Relaxed structures: PdTiMoS6

In PdTiMoS6, one S atom in 30 (site 1 of 6) was replaced by Se or Sb. All runs used one cell of 45 atoms, in which the atoms and the lattice relaxed.

PdTiMoS6 (Cm), relaxed in r2SCAN+rVV10:
{"group": "Cm", "cell": {"a": 11.715, "b": 3.177, "c": 9.777, "beta": 114.67}, "sites": [["Mo", "2a", 0.3205, 0, 0.7102], ["Pd", "2a", 0.497, 0.5, 0.9964], ["S", "2a", 0.0106, 0, 0.2414], ["S", "2a", 0.1658, 0.5, 0.5489], ["S", "2a", 0.2152, 0, 0.1241], ["S", "2a", 0.2788, 0.5, 0.8703], ["S", "2a", 0.3398, 0, 0.462], ["S", "2a", 0.4901, 0.5, 0.7543], ["Ti", "2a", 0.1823, 0.5, 0.2923]]}

Se substituting for S (site 1 of 6) in PdTiMoS6 (Cm), 1 in 30, relaxed in PBE+D3(BJ):
45
Lattice="-4.1158 0 8.7313 5.6982 -7.8705 0.1372 5.6982 7.8705 0.1372" pbc="T T T"
Pd 0.012 0 0.023
Pd 5.714 -4.72 0.164
Pd 5.715 -1.578 0.178
Pd 5.715 1.578 0.178
Pd 5.714 4.72 0.164
S 2.05 -3.158 1.172
S 2.037 0 1.174
S 2.05 3.158 1.172
S 7.747 -1.572 1.324
S 7.747 1.572 1.324
S -0.944 0 2.162
S 4.739 -4.715 2.292
S 4.744 -1.575 2.301
S 4.744 1.575 2.301
S 4.739 4.715 2.292
Mo 0.844 -1.59 2.548
Mo 0.844 1.59 2.548
Mo 6.544 -3.149 2.707
Mo 6.544 0 2.709
Mo 6.544 3.149 2.707
S 1.985 -3.159 4.034
S 1.985 3.159 4.034
Se 2.175 0 4.065
S 7.683 -1.574 4.178
S 7.683 1.574 4.178
S -0.391 -1.554 4.736
S -0.391 1.554 4.736
S 5.266 -3.152 4.874
S 5.281 0 4.872
S 5.266 3.152 4.874
Ti 0.695 -3.151 6.273
Ti 0.699 0 6.314
Ti 0.695 3.151 6.273
Ti 6.392 -1.575 6.41
Ti 6.392 1.575 6.41
S 2.494 -4.724 6.736
S 2.494 4.724 6.736
S 2.497 -1.583 6.754
S 2.497 1.583 6.754
S 8.191 0 6.872
S -0.423 -1.583 7.748
S -0.423 1.583 7.748
S 5.275 -3.146 7.871
S 5.27 0 7.868
S 5.275 3.146 7.871

Sb substituting for S (site 1 of 6) in PdTiMoS6 (Cm), 1 in 30, relaxed in PBE+D3(BJ):
45
Lattice="-4.1615 0 8.6963 5.7404 -7.8725 0.1272 5.7404 7.8725 0.1272" pbc="T T T"
Pd 5.748 -4.672 0.141
Pd 0.034 0 0.079
Pd 5.748 4.672 0.141
S 2.031 -3.142 1.181
S 2.031 3.142 1.181
S 7.777 -1.588 1.262
S 2.052 0 1.324
S 7.777 1.588 1.262
S 4.758 -4.7 2.244
S 4.805 -1.563 2.245
S -0.987 0 2.19
S 4.805 1.563 2.245
S 4.758 4.7 2.244
Mo 0.759 -1.607 2.573
Mo 0.759 1.607 2.573
Mo 6.581 -3.161 2.678
Mo 6.619 0 2.662
Mo 6.581 3.161 2.678
S 1.986 -3.134 4.045
S 1.986 3.134 4.045
S 7.777 -1.591 4.13
S 7.777 1.591 4.13
Sb 2.705 0 4.21
S -0.473 -1.56 4.722
S -0.473 1.56 4.722
S 5.311 -3.123 4.844
S 5.458 0 4.842
S 5.311 3.123 4.844
Ti 0.647 -3.16 6.227
Ti 0.647 3.16 6.227
Ti 0.455 0 6.305
Ti 6.504 -1.592 6.39
Ti 6.504 1.592 6.39
S 2.417 -1.527 6.562
S 2.417 1.527 6.562
S 2.508 -4.666 6.692
S 2.508 4.666 6.692
S 8.283 0 6.88
S -0.496 -1.613 7.747
S -0.496 1.613 7.747
S 5.304 -3.136 7.812
S 5.359 0 7.82
S 5.304 3.136 7.812
Pd 1.581 -1.517 8.806
Pd 1.581 1.517 8.806

Sb substituting for S (site 1 of 6) in PdTiMoS6 (Cm), 1 in 30, relaxed in r2SCAN+rVV10:
45
Lattice="-4.269 0 8.7591 5.944 -7.9739 0.1545 5.944 7.9739 0.1545" pbc="T T T"
Pd -0.003 0 0.103
S 1.966 -3.215 1.153
S 1.966 3.215 1.153
S 7.994 -1.588 1.321
S 7.994 1.588 1.321
S 1.962 0 1.42
S 4.955 -4.759 2.235
S -1.011 0 2.228
S 4.955 4.759 2.235
S 5.036 -1.594 2.257
S 5.036 1.594 2.257
Mo 0.696 -1.682 2.579
Mo 0.696 1.682 2.579
Mo 6.803 -3.166 2.728
Mo 6.84 0 2.728
Mo 6.803 3.166 2.728
S 2.011 -3.131 4.002
S 2.011 3.131 4.002
S 8.04 -1.606 4.175
S 8.04 1.606 4.175
S -0.389 -1.563 4.802
Sb 3.168 0 4.798
S -0.389 1.563 4.802
S 5.557 -3.159 4.927
S 5.717 0 4.94
S 5.557 3.159 4.927
Ti 0.712 -3.218 6.238
Ti 0.712 3.218 6.238
Ti 0.537 0 6.376
Ti 6.784 -1.634 6.481
Ti 6.784 1.634 6.481
S 2.565 -4.725 6.733
S 2.549 -1.586 6.655
S 2.549 1.586 6.655
S 2.565 4.725 6.733
S 8.531 0 7.008
S -0.367 -1.629 7.815
S -0.367 1.629 7.815
S 5.575 -3.197 7.866
S 5.661 0 7.922
S 5.575 3.197 7.866
Pd 1.643 -4.676 8.878
Pd 1.708 -1.503 8.903
Pd 1.708 1.503 8.903
Pd 1.643 4.676 8.878
